Computed properties of Sn2SbAuTe5 (P3m1)

Sn2SbAuTe5 was derived from Ge2SbAuTe5 (P3m1; itself made from Ge2Sb2Te5 by substitution) by replacing Ge by Sn.

Method
The geometry is from rev-vdW-DF2 (VASP, 500 eV cutoff) under symmetry constraints. Values from LDA (GPAW) follow a separate relaxation.

Computing times, on virtual CPUs of a shared server
Method | k-points | One run
rev-vdW-DF2 (VASP) | 8×8×2 | not given
LDA (GPAW) | 8×8×2 | 2.6 min on 4 CPUs
SCAN (GPAW) | 8×8×2 | 4.6 min on 4 CPUs
One run is the wall time to compute the 9-atom cell from scratch, at fixed geometry with those k-points, plus any analysis of its bands, orbitals and charges, which differs between methods.

The density of states is a broadened average over interpolated bands, and can be 20% or more from the value at the Fermi level itself.

Structure
data_Sn2SbAuTe5
_symmetry_space_group_name_H-M 'P3m1'
_symmetry_Int_Tables_number 156
_cell_length_a 4.367
_cell_length_b 4.367
_cell_length_c 16.306
_cell_angle_alpha 90
_cell_angle_beta 90
_cell_angle_gamma 120
loop_
_atom_site_label
_atom_site_fract_x
_atom_site_fract_y
_atom_site_fract_z
Sn1 0.3333 0.6667 0.874
Sn2 0.6667 0.3333 0.1085
Sb1 0 0 0.3458
Te1 0 0 0.9889
Te2 0.6667 0.3333 0.7638
Te3 0.3333 0.6667 0.2199
Te4 0.3333 0.6667 0.5857
Te5 0.6667 0.3333 0.4488
Au1 0 0 0.6648

Properties
Method | Formation energy (eV/atom) | Volume per atom (Å³) | Density of states at E_F (states/eV per atom)
rev-vdW-DF2 | −0.142 | 29.92 | 0.61
LDA | n/a | 28.00 | 0.55

It has no band gap in rev-vdW-DF2.